Relaxed structures: TiNiSi2

The amount of Ta in strained TiNiSi2 was varied, by putting it in place of one Ti atom in cells of 32 and 16 atoms. In each cell the atoms and the lattice normal to the strained plane relaxed.

TiNiSi2 (Pmmm), under +1.5% of biaxial strain in the (010) plane ({110} on the underlying tetragonal axes), relaxed in PBEsol:
{"group": "Pmmm", "cell": {"a": 3.547, "b": 3.691, "c": 3.838}, "sites": [["Ni", "1h", 0.5, 0.5, 0.5], ["Si", "1c", 0, 0, 0.5], ["Si", "1e", 0, 0.5, 0], ["Ti", "1b", 0.5, 0, 0]]}

Ta substituting for Ti in TiNiSi2 (Pmmm), under +1.5% of biaxial strain in the (010) plane ({110} on the underlying tetragonal axes), 12.5% Ta, relaxed in PBEsol:
{"group": "Fmmm", "cell": {"a": 7.677, "b": 14.188, "c": 14.82}, "sites": [["Ni", "16j", 0.25, 0.25, 0.1245], ["Ni", "16n", 0.2406, 0, 0.3733], ["Si", "16k", 0.25, 0.1251, 0.25], ["Si", "16m", 0, 0.1244, 0.3744], ["Si", "16m", 0, 0.1275, 0.1258], ["Si", "16o", 0.2469, 0.1263, 0.5], ["Ta", "4a", 0, 0, 0], ["Ti", "4b", 0, 0, 0.5], ["Ti", "8c", 0, 0.25, 0.25], ["Ti", "8h", 0, 0.2492, 0], ["Ti", "8i", 0, 0, 0.2465]]}

Ta substituting for Ti in TiNiSi2 (Pmmm), under +1.5% of biaxial strain in the (010) plane ({110} on the underlying tetragonal axes), 25% Ta, relaxed in PBEsol:
{"group": "Immm", "cell": {"a": 7.094, "b": 7.455, "c": 7.677}, "sites": [["Ni", "8l", 0, 0.2453, 0.2427], ["Si", "8m", 0.2476, 0, 0.252], ["Si", "8n", 0.2472, 0.2522, 0], ["Ta", "2b", 0, 0.5, 0.5], ["Ti", "2a", 0, 0, 0], ["Ti", "2c", 0, 0, 0.5], ["Ti", "2d", 0, 0.5, 0]]}
